Monoclinic BaW2Se6 from first principles

BaW2Se6 was built from BaW2O6 (C2/m) by replacing O by Se.

We optimised the atoms and lattice with plane-wave HSE06 in our DFT code, keeping the symmetry. For comparison we relaxed it with r2SCAN (our DFT code), the hybrid HISS+SOC (our DFT code) and the machine-learned potential PET-MAD-S 1.6.

Computing times, on virtual CPUs of a shared AMD EPYC server
Method | k-points | One run
HSE06 (our DFT code) | 4×4×3 | 93 s on 2 CPUs
r2SCAN (our DFT code) | 5×5×4 | 94 s on 1 CPU
r2SCAN (our DFT code, second run) | 5×5×4 | 43 s on 1 CPU
OFR2 (VASP) | 5×5×4 | not given
HISS+SOC (our DFT code) | 3×3×2 | 5.2 min on 6 CPUs
PET-MAD-S 1.6 | n/a | under 1 s on 1 CPU
One run is the wall time to compute the 9-atom cell from scratch, at fixed geometry with those k-points, plus any analysis of its bands, orbitals and charges, which differs between methods. Semilocal runs correct the energies, forces and stresses of HSE06 (our DFT code) and HISS+SOC (our DFT code) for a coarse k-mesh, and a single run's time leaves them out.

HISS is a doubly range-separated hybrid on PBE, with exact exchange only at middle range.

data_BaW2Se6
_symmetry_space_group_name_H-M 'C2/m'
_symmetry_Int_Tables_number 12
_cell_length_a 6.199
_cell_length_b 11.106
_cell_length_c 7.635
_cell_angle_alpha 90
_cell_angle_beta 101.75
_cell_angle_gamma 90
loop_
_atom_site_label
_atom_site_fract_x
_atom_site_fract_y
_atom_site_fract_z
Se1 0.5701 0 0.2587
Se2 0.1379 0.1889 0.3239
Ba1 0 0 0
W1 0 0.3703 0.5

Ba has 8 Se at 3.22 to 3.68 Å.

Property | Method and value
Band gap (eV) | HSE06 gives 1.04, r2SCAN gives 0.66, HISS+SOC gives 1.25
Formation energy (eV/atom) | HSE06 gives −0.695, r2SCAN gives −0.749
Volume per atom (Å³) | HSE06 gives 28.59, r2SCAN gives 28.70, HISS+SOC gives 28.36, PET-MAD-S 1.6 gives 28.83
Bulk modulus (GPa) | HISS+SOC gives 44, PET-MAD-S 1.6 gives 46
Harmonic-mean electron mass (m_e) | r2SCAN gives 0.481
Shear modulus (GPa) | HISS+SOC gives 15, PET-MAD-S 1.6 gives 21
Debye temperature from elasticity (K) | HISS+SOC gives 168, PET-MAD-S 1.6 gives 201

At 0 K, HSE06 finds a vibration that is very soft or unstable, though r2SCAN finds no imaginary vibration at the zone centre.